Relaxed structures: TaNiGa

In TaNiGa, every Ta atom was replaced by Ti, Mo or Hf. Each began in the structure of TaNiGa, and the atoms and the lattice relaxed within its symmetry.

TaNiGa (I4mm), relaxed in LDA (VASP):
{"group": "I4mm", "cell": {"a": 2.828, "c": 10.093}, "sites": [["Ga", "2a", 0, 0, 0.3104], ["Ni", "2a", 0, 0, 0.674], ["Ta", "2a", 0, 0, 0.0003]]}

TaNiGa (I4mm), relaxed in optPBE-vdW (VASP):
{"group": "I4mm", "cell": {"a": 2.891, "c": 10.369}, "sites": [["Ga", "2a", 0, 0, 0.3117], ["Ni", "2a", 0, 0, 0.6726], ["Ta", "2a", 0, 0, 0.0004]]}

TaNiGa (I4mm), relaxed in r2SCAN+rVV10 (our DFT code):
{"group": "I4mm", "cell": {"a": 2.849, "c": 10.212}, "sites": [["Ga", "2a", 0, 0, 0.3105], ["Ni", "2a", 0, 0, 0.674], ["Ta", "2a", 0, 0, 0.0002]]}

TaNiGa (I4mm), relaxed in HSE06 (our DFT code):
{"group": "I4mm", "cell": {"a": 2.864, "c": 10.239}, "sites": [["Ga", "2a", 0, 0, 0.3103], ["Ni", "2a", 0, 0, 0.674], ["Ta", "2a", 0, 0, 0.0004]]}

TiNiGa (I4mm), relaxed in PBEsol (our DFT code):
{"group": "I4mm", "cell": {"a": 2.881, "c": 9.644}, "sites": [["Ga", "2a", 0, 0, 0.3135], ["Ni", "2a", 0, 0, 0.6679], ["Ti", "2a", 0, 0, 0.0033]]}

TiNiGa (I4mm), relaxed in LDA (VASP):
{"group": "I4mm", "cell": {"a": 2.851, "c": 9.548}, "sites": [["Ga", "2a", 0, 0, 0.3133], ["Ni", "2a", 0, 0, 0.6682], ["Ti", "2a", 0, 0, 0.0032]]}

TiNiGa (I4mm), relaxed in optPBE-vdW (VASP):
{"group": "I4mm", "cell": {"a": 2.932, "c": 9.769}, "sites": [["Ga", "2a", 0, 0, 0.3147], ["Ni", "2a", 0, 0, 0.6667], ["Ti", "2a", 0, 0, 0.0033]]}

TiNiGa (I4mm), relaxed in r2SCAN+rVV10 (our DFT code):
{"group": "I4mm", "cell": {"a": 2.888, "c": 9.653}, "sites": [["Ga", "2a", 0, 0, 0.3132], ["Ni", "2a", 0, 0, 0.6684], ["Ti", "2a", 0, 0, 0.0031]]}

TiNiGa (I4mm), relaxed in HSE06 (our DFT code):
{"group": "I4mm", "cell": {"a": 2.902, "c": 9.654}, "sites": [["Ga", "2a", 0, 0, 0.3139], ["Ni", "2a", 0, 0, 0.6684], ["Ti", "2a", 0, 0, 0.0024]]}

MoNiGa (I4mm), relaxed in PBEsol (our DFT code) (doubtful: two programs disagree under PBEsol):
{"group": "I4mm", "cell": {"a": 2.756, "c": 10.302}, "sites": [["Ga", "2a", 0, 0, 0.3148], ["Mo", "2a", 0, 0, 0.0031], ["Ni", "2a", 0, 0, 0.6669]]}

MoNiGa (I4mm), relaxed in LDA (VASP):
{"group": "I4mm", "cell": {"a": 2.739, "c": 10.18}, "sites": [["Ga", "2a", 0, 0, 0.314], ["Mo", "2a", 0, 0, 0.003], ["Ni", "2a", 0, 0, 0.6677]]}

MoNiGa (I4mm), relaxed in optPBE-vdW (VASP):
{"group": "I4mm", "cell": {"a": 2.795, "c": 10.496}, "sites": [["Ga", "2a", 0, 0, 0.3153], ["Mo", "2a", 0, 0, 0.0031], ["Ni", "2a", 0, 0, 0.6663]]}

MoNiGa (I4mm), relaxed in r2SCAN+rVV10 (our DFT code):
{"group": "I4mm", "cell": {"a": 2.764, "c": 10.267}, "sites": [["Ga", "2a", 0, 0, 0.3137], ["Mo", "2a", 0, 0, 0.0029], ["Ni", "2a", 0, 0, 0.6681]]}

MoNiGa (I4mm), relaxed in HSE06 (our DFT code):
{"group": "I4mm", "cell": {"a": 2.763, "c": 10.32}, "sites": [["Ga", "2a", 0, 0, 0.3139], ["Mo", "2a", 0, 0, 0.0037], ["Ni", "2a", 0, 0, 0.667]]}

HfNiGa (I4mm), relaxed in PBEsol (our DFT code):
{"group": "I4mm", "cell": {"a": 3.007, "c": 9.903}, "sites": [["Ga", "2a", 0, 0, 0.3056], ["Hf", "2a", 0, 0, 0.0029], ["Ni", "2a", 0, 0, 0.6762]]}

HfNiGa (I4mm), relaxed in LDA (VASP):
{"group": "I4mm", "cell": {"a": 2.971, "c": 9.818}, "sites": [["Ga", "2a", 0, 0, 0.3053], ["Hf", "2a", 0, 0, 0.003], ["Ni", "2a", 0, 0, 0.6763]]}

HfNiGa (I4mm), relaxed in optPBE-vdW (VASP):
{"group": "I4mm", "cell": {"a": 3.061, "c": 10.016}, "sites": [["Ga", "2a", 0, 0, 0.3069], ["Hf", "2a", 0, 0, 0.0031], ["Ni", "2a", 0, 0, 0.6747]]}

HfNiGa (I4mm), relaxed in r2SCAN+rVV10 (our DFT code):
{"group": "I4mm", "cell": {"a": 3.015, "c": 9.897}, "sites": [["Ga", "2a", 0, 0, 0.3054], ["Hf", "2a", 0, 0, 0.0027], ["Ni", "2a", 0, 0, 0.6766]]}

HfNiGa (I4mm), relaxed in HSE06 (our DFT code):
{"group": "I4mm", "cell": {"a": 3.057, "c": 9.837}, "sites": [["Ga", "2a", 0, 0, 0.3052], ["Hf", "2a", 0, 0, 0.0019], ["Ni", "2a", 0, 0, 0.6776]]}

MoNiGa (I4mm), held on the lattice of TaNiGa, relaxed in r2SCAN (our DFT code):
{"group": "I4mm", "cell": {"a": 2.857, "c": 10.252}, "sites": [["Ga", "2a", 0, 0, 0.3135], ["Mo", "2a", 0, 0, 0.004], ["Ni", "2a", 0, 0, 0.6672]]}

MoNiGa (I4mm), held on the lattice of TaNiGa, relaxed in PBEsol (our DFT code):
{"group": "I4mm", "cell": {"a": 2.849, "c": 10.191}, "sites": [["Ga", "2a", 0, 0, 0.3143], ["Mo", "2a", 0, 0, 0.004], ["Ni", "2a", 0, 0, 0.6665]]}

MoNiGa (I4mm), held on the lattice of TaNiGa, relaxed in LDA (VASP):
{"group": "I4mm", "cell": {"a": 2.828, "c": 10.093}, "sites": [["Ga", "2a", 0, 0, 0.3135], ["Mo", "2a", 0, 0, 0.0039], ["Ni", "2a", 0, 0, 0.6674]]}

MoNiGa (I4mm), held on the lattice of TaNiGa, relaxed in optPBE-vdW (VASP):
{"group": "I4mm", "cell": {"a": 2.891, "c": 10.368}, "sites": [["Ga", "2a", 0, 0, 0.3149], ["Mo", "2a", 0, 0, 0.004], ["Ni", "2a", 0, 0, 0.6658]]}

MoNiGa (I4mm), held on the lattice of TaNiGa, relaxed in r2SCAN+rVV10 (our DFT code):
{"group": "I4mm", "cell": {"a": 2.849, "c": 10.212}, "sites": [["Ga", "2a", 0, 0, 0.3133], ["Mo", "2a", 0, 0, 0.0038], ["Ni", "2a", 0, 0, 0.6676]]}

MoNiGa (I4mm), held on the lattice of TaNiGa, relaxed in HSE06 (our DFT code):
{"group": "I4mm", "cell": {"a": 2.863, "c": 10.241}, "sites": [["Ga", "2a", 0, 0, 0.3134], ["Mo", "2a", 0, 0, 0.0048], ["Ni", "2a", 0, 0, 0.6664]]}
